Relaxed structures: Ti2Pd

In Ti2Pd, one Ti atom in 18 was replaced by Ag, Cd or In. All runs used one cell of 27 atoms, in which the atoms and the lattice relaxed.

Ag substituting for Ti in Ti2Pd (I4/mmm), 1 in 18, relaxed in r2SCAN:
{"group": "I4mm", "cell": {"a": 9.28, "c": 10.015}, "sites": [["Ag", "2a", 0, 0, 0.0129], ["Pd", "2a", 0, 0, 0.6526], ["Pd", "8c", 0.1756, 0.1756, 0.1747], ["Pd", "8d", 0, 0.3342, 0.6641], ["Ti", "2a", 0, 0, 0.319], ["Ti", "8c", 0.164, 0.164, 0.8315], ["Ti", "8c", 0.1658, 0.1658, 0.4979], ["Ti", "8d", 0, 0.3319, 0.0051], ["Ti", "8d", 0, 0.3352, 0.3305]]}

Ag substituting for Ti in Ti2Pd (I4/mmm), 1 in 18, relaxed in PBEsol:
{"group": "I4mm", "cell": {"a": 9.236, "c": 9.861}, "sites": [["Ag", "2a", 0, 0, 0.015], ["Pd", "2a", 0, 0, 0.653], ["Pd", "8c", 0.177, 0.177, 0.1742], ["Pd", "8d", 0, 0.3321, 0.664], ["Ti", "2a", 0, 0, 0.3168], ["Ti", "8c", 0.1634, 0.1634, 0.833], ["Ti", "8c", 0.1656, 0.1656, 0.4968], ["Ti", "8d", 0, 0.3323, 0.0056], ["Ti", "8d", 0, 0.3357, 0.3303]]}

Cd substituting for Ti in Ti2Pd (I4/mmm), 1 in 18, relaxed in r2SCAN:
{"group": "I4mm", "cell": {"a": 9.289, "c": 10.048}, "sites": [["Cd", "2a", 0, 0, 0.016], ["Pd", "2a", 0, 0, 0.6534], ["Pd", "8c", 0.176, 0.176, 0.1745], ["Pd", "8d", 0, 0.333, 0.6635], ["Ti", "2a", 0, 0, 0.3229], ["Ti", "8c", 0.1644, 0.1644, 0.8312], ["Ti", "8c", 0.1659, 0.1659, 0.498], ["Ti", "8d", 0, 0.3332, 0.0046], ["Ti", "8d", 0, 0.3352, 0.3301]]}

Cd substituting for Ti in Ti2Pd (I4/mmm), 1 in 18, relaxed in PBEsol:
{"group": "I4mm", "cell": {"a": 9.246, "c": 9.895}, "sites": [["Cd", "2a", 0, 0, 0.0169], ["Pd", "2a", 0, 0, 0.6538], ["Pd", "8c", 0.1768, 0.1768, 0.1741], ["Pd", "8d", 0, 0.3316, 0.6635], ["Ti", "2a", 0, 0, 0.3217], ["Ti", "8c", 0.1642, 0.1642, 0.8321], ["Ti", "8c", 0.1658, 0.1658, 0.4972], ["Ti", "8d", 0, 0.3334, 0.0049], ["Ti", "8d", 0, 0.3356, 0.33]]}

In substituting for Ti in Ti2Pd (I4/mmm), 1 in 18, relaxed in r2SCAN:
{"group": "I4mm", "cell": {"a": 9.28, "c": 10.089}, "sites": [["In", "2a", 0, 0, 0.0158], ["Pd", "2a", 0, 0, 0.6534], ["Pd", "8c", 0.176, 0.176, 0.1742], ["Pd", "8d", 0, 0.3314, 0.663], ["Ti", "2a", 0, 0, 0.324], ["Ti", "8c", 0.1645, 0.1645, 0.8316], ["Ti", "8c", 0.1658, 0.1658, 0.4976], ["Ti", "8d", 0, 0.3337, 0.0051], ["Ti", "8d", 0, 0.3358, 0.3302]]}

In substituting for Ti in Ti2Pd (I4/mmm), 1 in 18, relaxed in PBEsol:
{"group": "I4mm", "cell": {"a": 9.244, "c": 9.921}, "sites": [["In", "2a", 0, 0, 0.0162], ["Pd", "2a", 0, 0, 0.654], ["Pd", "8c", 0.1767, 0.1767, 0.1738], ["Pd", "8d", 0, 0.3305, 0.6632], ["Ti", "2a", 0, 0, 0.3234], ["Ti", "8c", 0.1644, 0.1644, 0.8323], ["Ti", "8c", 0.1658, 0.1658, 0.4971], ["Ti", "8d", 0, 0.3337, 0.0051], ["Ti", "8d", 0, 0.336, 0.3302]]}
